Relaxed structures: Pb2BiNbO6

In Pb2BiNbO6, every Bi atom was replaced by Sc or La. Each began in the structure of Pb2BiNbO6, and the atoms and the lattice relaxed within its symmetry.

Pb2ScNbO6 (Pmm2), relaxed in r2SCAN+rVV10 (VASP):
{"group": "Pmm2", "cell": {"a": 4.014, "b": 8.073, "c": 4.239}, "sites": [["Nb", "1d", 0.5, 0.5, 0.425], ["O", "1a", 0, 0, 0.511], ["O", "1b", 0, 0.5, 0.4964], ["O", "1c", 0.5, 0, 0.9656], ["O", "1d", 0.5, 0.5, 0.9952], ["O", "2h", 0.5, 0.262, 0.5116], ["Pb", "2g", 0, 0.2236, 0.8829], ["Sc", "1c", 0.5, 0, 0.4375]]}

Pb2LaNbO6 (Pmm2), unstable to distortion according to a learned potential, relaxed in r2SCAN+rVV10 (VASP):
{"group": "Pmm2", "cell": {"a": 3.982, "b": 7.968, "c": 5.369}, "sites": [["La", "1c", 0.5, 0, 0.3601], ["Nb", "1d", 0.5, 0.5, 0.4169], ["O", "1a", 0, 0, 0.5599], ["O", "1b", 0, 0.5, 0.4962], ["O", "1c", 0.5, 0, 0.9449], ["O", "1d", 0.5, 0.5, 0.0846], ["O", "2h", 0.5, 0.2743, 0.5534], ["Pb", "2g", 0, 0.2273, 0.825]]}

Pb2LaNbO6 (Pmm2), unstable to distortion according to a learned potential, relaxed in rev-vdW-DF2 (VASP):
{"group": "Pmm2", "cell": {"a": 3.998, "b": 7.997, "c": 5.433}, "sites": [["La", "1c", 0.5, 0, 0.3634], ["Nb", "1d", 0.5, 0.5, 0.4157], ["O", "1a", 0, 0, 0.5599], ["O", "1b", 0, 0.5, 0.4916], ["O", "1c", 0.5, 0, 0.9506], ["O", "1d", 0.5, 0.5, 0.0856], ["O", "2h", 0.5, 0.2744, 0.5519], ["Pb", "2g", 0, 0.2279, 0.8245]]}
